Relaxed structures: NaGeNO

Films of NaGeNO with (100) faces were cut to different thicknesses. Each has the bulk's composition, and bare surfaces. Indices refer to the conventional cell of the ordered crystal (Pca21). The in-plane lattice was held at the bulk's, and all atoms relaxed.

The (100) surface of NaGeNO (Pca21), 5.6 Å film, relaxed in PBEsol (GPAW):
16
Lattice="7.4299 0 0 0 5.0497 0 0 0 17.0585" pbc="T T F"
N 6.85 4.339 6.483
Na 2.768 2.352 6.952
Ge 6.583 2.662 6.994
O 2.498 4.674 7.15
O 4.964 2.129 7.25
Na 4.669 4.914 7.311
Ge 0.82 4.949 7.513
N 0.569 1.755 7.725
N 0.569 4.28 9.333
Ge 0.82 2.424 9.545
Na 4.669 2.389 9.748
O 4.964 4.653 9.809
O 2.498 2.149 9.909
Ge 6.583 0.137 10.065
Na 2.768 4.877 10.107
N 6.85 1.814 10.575

The (100) surface of NaGeNO (Pca21), 8.4 Å film, relaxed in PBEsol (GPAW):
24
Lattice="7.4299 0 0 0 5.0497 0 0 0 19.8565" pbc="T T F"
N 6.83 4.362 6.492
Na 2.731 2.379 6.718
Ge 6.553 2.692 7.006
O 2.461 4.699 7.089
O 4.931 2.142 7.212
Na 4.648 4.926 7.398
Ge 0.797 4.959 7.545
N 0.553 1.778 7.749
N 0.582 4.309 9.336
Ge 0.833 2.461 9.508
Na 4.629 2.299 9.631
O 4.986 4.654 9.76
O 2.444 2.129 10.096
Na 2.801 4.824 10.225
Ge 6.597 4.985 10.348
N 6.848 1.784 10.521
N 6.877 4.303 12.108
Ge 6.633 2.435 12.311
Na 2.782 2.401 12.459
O 2.499 4.667 12.645
O 4.969 2.174 12.767
Ge 0.877 0.167 12.85
Na 4.699 4.904 13.138
N 0.6 1.837 13.364

The (100) surface of NaGeNO (Pca21), 11.2 Å film, relaxed in PBEsol (GPAW):
32
Lattice="7.4299 0 0 0 5.0497 0 0 0 22.6546" pbc="T T F"
N 6.833 4.376 6.488
Na 2.735 2.386 6.704
Ge 6.56 2.704 6.994
O 2.463 4.713 7.063
O 4.937 2.152 7.199
Na 4.65 4.935 7.413
Ge 0.804 4.97 7.539
N 0.55 1.786 7.75
N 0.596 4.319 9.327
Ge 0.855 2.476 9.498
Na 4.655 2.306 9.578
O 5.013 4.674 9.788
O 2.474 2.139 10.054
Na 2.793 4.832 10.268
Ge 6.636 4.987 10.376
N 6.884 1.791 10.54
N 6.884 4.316 12.115
Ge 6.636 2.462 12.278
Na 2.793 2.307 12.387
O 2.474 4.664 12.6
O 5.013 2.15 12.866
Na 4.655 4.831 13.076
Ge 0.855 5.001 13.156
N 0.596 1.794 13.328
N 0.55 4.311 14.905
Ge 0.804 2.445 15.116
Na 4.65 2.41 15.241
O 4.937 4.676 15.455
O 2.463 2.188 15.591
Ge 6.56 0.179 15.66
Na 2.735 4.911 15.951
N 6.833 1.851 16.166

The (100) surface of NaGeNO (Pca21), 14.0 Å film, relaxed in PBEsol (GPAW):
40
Lattice="7.4299 0 0 0 5.0497 0 0 0 25.4526" pbc="T T F"
N 6.82 4.383 6.484
Na 2.725 2.392 6.693
Ge 6.548 2.711 6.987
O 2.451 4.721 7.046
O 4.926 2.158 7.194
Na 4.636 4.941 7.409
Ge 0.795 4.976 7.531
N 0.539 1.793 7.743
N 0.592 4.327 9.32
Ge 0.849 2.484 9.488
Na 4.65 2.31 9.574
O 5.009 4.683 9.776
O 2.469 2.146 10.042
Na 2.787 4.839 10.285
Ge 6.629 4.992 10.37
N 6.888 1.794 10.54
N 6.872 4.32 12.107
Na 2.765 2.31 12.348
Ge 6.613 2.472 12.268
O 2.448 4.68 12.628
O 4.982 2.155 12.824
Na 4.665 4.835 13.104
Ge 0.817 4.997 13.184
N 0.558 1.795 13.346
N 0.542 4.319 14.913
Ge 0.8 2.467 15.083
Na 4.643 2.314 15.167
O 4.961 4.671 15.411
O 2.421 2.158 15.676
Na 2.78 4.835 15.878
Ge 6.581 5.009 15.964
N 6.838 1.802 16.132
N 6.891 4.317 17.709
Ge 6.635 2.451 17.922
Na 2.794 2.416 18.044
O 2.504 4.682 18.259
O 4.979 2.196 18.406
Ge 0.882 0.186 18.465
Na 4.705 4.917 18.76
N 0.609 1.858 18.969
